Relaxed structures: Ba2YFe3O8

Biaxial strain was applied to Ba2YFe3O8 in the (100) plane. Positive strain is tensile. The atoms and the rest of the lattice relaxed, so that the only stress is the imposed one.

Ba2YFe3O8 (P4/mmm), spin-polarized, relaxed in r2SCAN (VASP):
{"group": "P4/mmm", "cell": {"a": 3.911, "c": 11.92}, "sites": [["Ba", "2g", 0, 0, 0.3338], ["Fe", "1d", 0.5, 0.5, 0.5], ["Fe", "2h", 0.5, 0.5, 0.1597], ["O", "2e", 0, 0.5, 0.5], ["O", "2h", 0.5, 0.5, 0.3146], ["O", "4i", 0, 0.5, 0.1169], ["Y", "1a", 0, 0, 0]]}

Ba2YFe3O8 (P4/mmm), -0.75% biaxial strain in the (100) plane, spin-polarized, relaxed in r2SCAN (VASP):
{"group": "Pmmm", "cell": {"a": 3.882, "b": 3.94, "c": 11.831}, "sites": [["Ba", "2q", 0, 0, 0.3335], ["Fe", "1h", 0.5, 0.5, 0.5], ["Fe", "2t", 0.5, 0.5, 0.1596], ["O", "1d", 0.5, 0, 0.5], ["O", "1g", 0, 0.5, 0.5], ["O", "2r", 0, 0.5, 0.1163], ["O", "2s", 0.5, 0, 0.1182], ["O", "2t", 0.5, 0.5, 0.3152], ["Y", "1a", 0, 0, 0]]}

Ba2YFe3O8 (P4/mmm), -0.75% biaxial strain in the (100) plane, spin-polarized, relaxed in PBEsol (VASP) (doubtful):
{"group": "Pmmm", "cell": {"a": 3.84, "b": 3.892, "c": 11.134}, "sites": [["Ba", "2q", 0, 0, 0.3306], ["Fe", "1h", 0.5, 0.5, 0.5], ["Fe", "2t", 0.5, 0.5, 0.1535], ["O", "1d", 0.5, 0, 0.5], ["O", "1g", 0, 0.5, 0.5], ["O", "2r", 0, 0.5, 0.1247], ["O", "2s", 0.5, 0, 0.1256], ["O", "2t", 0.5, 0.5, 0.3246], ["Y", "1a", 0, 0, 0]]}

Ba2YFe3O8 (P4/mmm), -1.5% biaxial strain in the (100) plane, spin-polarized, relaxed in r2SCAN (VASP):
{"group": "Pmmm", "cell": {"a": 3.853, "b": 3.969, "c": 11.741}, "sites": [["Ba", "2q", 0, 0, 0.333], ["Fe", "1h", 0.5, 0.5, 0.5], ["Fe", "2t", 0.5, 0.5, 0.1594], ["O", "1d", 0.5, 0, 0.5], ["O", "1g", 0, 0.5, 0.5], ["O", "2r", 0, 0.5, 0.1159], ["O", "2s", 0.5, 0, 0.1194], ["O", "2t", 0.5, 0.5, 0.3159], ["Y", "1a", 0, 0, 0]]}

Ba2YFe3O8 (P4/mmm), -1.5% biaxial strain in the (100) plane, spin-polarized, relaxed in PBEsol (VASP) (doubtful):
{"group": "Pmmm", "cell": {"a": 3.811, "b": 3.916, "c": 11.05}, "sites": [["Ba", "2q", 0, 0, 0.3301], ["Fe", "1h", 0.5, 0.5, 0.5], ["Fe", "2t", 0.5, 0.5, 0.1526], ["O", "1d", 0.5, 0, 0.5], ["O", "1g", 0, 0.5, 0.5], ["O", "2r", 0, 0.5, 0.1245], ["O", "2s", 0.5, 0, 0.1263], ["O", "2t", 0.5, 0.5, 0.3246], ["Y", "1a", 0, 0, 0]]}

Ba2YFe3O8 (P4/mmm), -2.25% biaxial strain in the (100) plane, spin-polarized, relaxed in r2SCAN (VASP):
{"group": "Pmmm", "cell": {"a": 3.824, "b": 3.998, "c": 11.652}, "sites": [["Ba", "2q", 0, 0, 0.3325], ["Fe", "1h", 0.5, 0.5, 0.5], ["Fe", "2t", 0.5, 0.5, 0.159], ["O", "1d", 0.5, 0, 0.5], ["O", "1g", 0, 0.5, 0.5], ["O", "2r", 0, 0.5, 0.1154], ["O", "2s", 0.5, 0, 0.1206], ["O", "2t", 0.5, 0.5, 0.3165], ["Y", "1a", 0, 0, 0]]}

Ba2YFe3O8 (P4/mmm), -2.25% biaxial strain in the (100) plane, spin-polarized, relaxed in PBEsol (VASP) (doubtful):
{"group": "Pmmm", "cell": {"a": 3.782, "b": 3.939, "c": 10.966}, "sites": [["Ba", "2q", 0, 0, 0.3296], ["Fe", "1h", 0.5, 0.5, 0.5], ["Fe", "2t", 0.5, 0.5, 0.1513], ["O", "1d", 0.5, 0, 0.5], ["O", "1g", 0, 0.5, 0.5], ["O", "2r", 0, 0.5, 0.1244], ["O", "2s", 0.5, 0, 0.127], ["O", "2t", 0.5, 0.5, 0.3243], ["Y", "1a", 0, 0, 0]]}

Ba2YFe3O8 (P4/mmm), -2.25% biaxial strain in the (100) plane, other dimensions held, spin-polarized, relaxed in r2SCAN (VASP):
{"group": "Pmmm", "cell": {"a": 3.824, "b": 3.912, "c": 11.652}, "sites": [["Ba", "2q", 0, 0, 0.3318], ["Fe", "1h", 0.5, 0.5, 0.5], ["Fe", "2t", 0.5, 0.5, 0.1586], ["O", "1d", 0.5, 0, 0.5], ["O", "1g", 0, 0.5, 0.5], ["O", "2r", 0, 0.5, 0.1164], ["O", "2s", 0.5, 0, 0.1196], ["O", "2t", 0.5, 0.5, 0.3162], ["Y", "1a", 0, 0, 0]]}

Ba2YFe3O8 (P4/mmm), -2.25% biaxial strain in the (100) plane, other dimensions held, spin-polarized, relaxed in PBEsol (VASP) (doubtful):
{"group": "Pmmm", "cell": {"a": 3.782, "b": 3.869, "c": 10.966}, "sites": [["Ba", "2q", 0, 0, 0.329], ["Fe", "1h", 0.5, 0.5, 0.5], ["Fe", "2t", 0.5, 0.5, 0.1501], ["O", "1d", 0.5, 0, 0.5], ["O", "1g", 0, 0.5, 0.5], ["O", "2r", 0, 0.5, 0.125], ["O", "2s", 0.5, 0, 0.1267], ["O", "2t", 0.5, 0.5, 0.3238], ["Y", "1a", 0, 0, 0]]}
